Relaxed structures: RuCo7Si8

One point defect at a time was put into RuCo7Si8: Si vacancy (site 4 of 4); Co vacancy (site 2 of 3). The perfect cell has 32 atoms. Its lattice was held, and the atoms relaxed.

RuCo7Si8 (R3), relaxed in r2SCAN:
{"group": "R3", "cell": {"a": 6.266, "c": 15.367}, "sites": [["Co", "3a", 0, 0, 0.0727], ["Co", "9b", 0.0989, 0.4098, 0.4759], ["Co", "9b", 0.0999, 0.4048, 0.9762], ["Ru", "3a", 0, 0, 0.5701], ["Si", "3a", 0, 0, 0.4176], ["Si", "3a", 0, 0, 0.9222], ["Si", "9b", 0.0379, 0.7766, 0.1928], ["Si", "9b", 0.0431, 0.7678, 0.6942]]}

RuCo7Si8 (R3), relaxed in PBEsol:
{"group": "R3", "cell": {"a": 6.267, "c": 15.362}, "sites": [["Co", "3a", 0, 0, 0.0726], ["Co", "9b", 0.0985, 0.4091, 0.4759], ["Co", "9b", 0.0999, 0.4047, 0.9762], ["Ru", "3a", 0, 0, 0.5704], ["Si", "3a", 0, 0, 0.4177], ["Si", "3a", 0, 0, 0.9219], ["Si", "9b", 0.0382, 0.7762, 0.1928], ["Si", "9b", 0.0435, 0.7683, 0.6942]]}

A neutral Si vacancy (site 4 of 4) in RuCo7Si8 (R3), 32-atom cell, spin-polarized, relaxed in r2SCAN (doubtful: the result may have an error that comes from the set-up or the analysis):
{"group": "R3", "cell": {"a": 6.266, "c": 30.734}, "sites": [["Co", "3a", 0, 0, 0.0373], ["Co", "3a", 0, 0, 0.5359], ["Co", "9b", 0.0167, 0.7632, 0.4046], ["Co", "9b", 0.0182, 0.7643, 0.6562], ["Co", "9b", 0.0231, 0.7596, 0.9034], ["Co", "9b", 0.0286, 0.7602, 0.1549], ["Ru", "3a", 0, 0, 0.2841], ["Ru", "3a", 0, 0, 0.7845], ["Si", "3a", 0, 0, 0.2083], ["Si", "3a", 0, 0, 0.4612], ["Si", "3a", 0, 0, 0.7093], ["Si", "9b", 0.0976, 0.4039, 0.2645], ["Si", "9b", 0.0979, 0.3774, 0.0117], ["Si", "9b", 0.1002, 0.3927, 0.5141], ["Si", "9b", 0.1103, 0.4042, 0.7634]]}

A neutral Si vacancy (site 4 of 4) in RuCo7Si8 (R3), 32-atom cell, spin-polarized, relaxed in PBEsol (doubtful: the result may have an error that comes from the set-up or the analysis):
{"group": "R3", "cell": {"a": 6.267, "c": 30.725}, "sites": [["Co", "3a", 0, 0, 0.4643], ["Co", "3a", 0, 0, 0.9629], ["Co", "9b", 0.0942, 0.6941, 0.7624], ["Co", "9b", 0.0962, 0.6814, 0.0109], ["Co", "9b", 0.097, 0.6874, 0.2624], ["Co", "9b", 0.0986, 0.6944, 0.5121], ["Ru", "3a", 0, 0, 0.2146], ["Ru", "3a", 0, 0, 0.7154], ["Si", "3a", 0, 0, 0.2907], ["Si", "3a", 0, 0, 0.5393], ["Si", "3a", 0, 0, 0.7914], ["Si", "9b", 0.0262, 0.2619, 0.4026], ["Si", "9b", 0.0386, 0.2628, 0.9038], ["Si", "9b", 0.0436, 0.4318, 0.3214], ["Si", "9b", 0.0438, 0.2739, 0.1519]]}

A neutral Co vacancy (site 2 of 3) in RuCo7Si8 (R3), 32-atom cell, relaxed in r2SCAN:
{"group": "R3", "cell": {"a": 6.266, "c": 30.734}, "sites": [["Co", "3a", 0, 0, 0.0361], ["Co", "9b", 0.0099, 0.754, 0.904], ["Co", "9b", 0.0212, 0.7658, 0.4051], ["Co", "9b", 0.0302, 0.7672, 0.6548], ["Co", "9b", 0.0326, 0.7645, 0.1553], ["Ru", "3a", 0, 0, 0.2851], ["Ru", "3a", 0, 0, 0.7849], ["Si", "3a", 0, 0, 0.2087], ["Si", "3a", 0, 0, 0.4642], ["Si", "3a", 0, 0, 0.7088], ["Si", "3a", 0, 0, 0.9606], ["Si", "9b", 0.0969, 0.3806, 0.5128], ["Si", "9b", 0.101, 0.392, 0.0139], ["Si", "9b", 0.11, 0.4045, 0.7629], ["Si", "9b", 0.1101, 0.4031, 0.263]]}

A neutral Co vacancy (site 2 of 3) in RuCo7Si8 (R3), 32-atom cell, relaxed in PBEsol:
{"group": "R3", "cell": {"a": 6.267, "c": 30.725}, "sites": [["Co", "3a", 0, 0, 0.9639], ["Co", "9b", 0.0879, 0.6778, 0.7626], ["Co", "9b", 0.098, 0.6988, 0.5114], ["Co", "9b", 0.099, 0.6885, 0.2616], ["Co", "9b", 0.1004, 0.6966, 0.0119], ["Ru", "3a", 0, 0, 0.2149], ["Ru", "3a", 0, 0, 0.7148], ["Si", "3a", 0, 0, 0.0395], ["Si", "3a", 0, 0, 0.2912], ["Si", "3a", 0, 0, 0.536], ["Si", "3a", 0, 0, 0.7913], ["Si", "9b", 0.039, 0.2628, 0.9038], ["Si", "9b", 0.0404, 0.2637, 0.4037], ["Si", "9b", 0.0429, 0.2747, 0.6528], ["Si", "9b", 0.0471, 0.4309, 0.8203]]}
